Relaxed structures: NaBiCl4

In a sheet of NaBiCl4, every Na atom was replaced by Li, K or Ag. Each began in the structure of NaBiCl4, and the atoms and the in-plane lattice relaxed within its symmetry.

A sheet of KBiCl4, relaxed in PBEsol (VASP):
6
Lattice="7.9186 0 0 0 4.1606 0 0 0 16.3152" pbc="T T F"
Cl 2.911 0 6.655
Cl 6.207 2.08 6.744
K 0 0 8.158
Bi 3.959 2.08 8.158
Cl 1.712 2.08 9.571
Cl 5.008 0 9.66
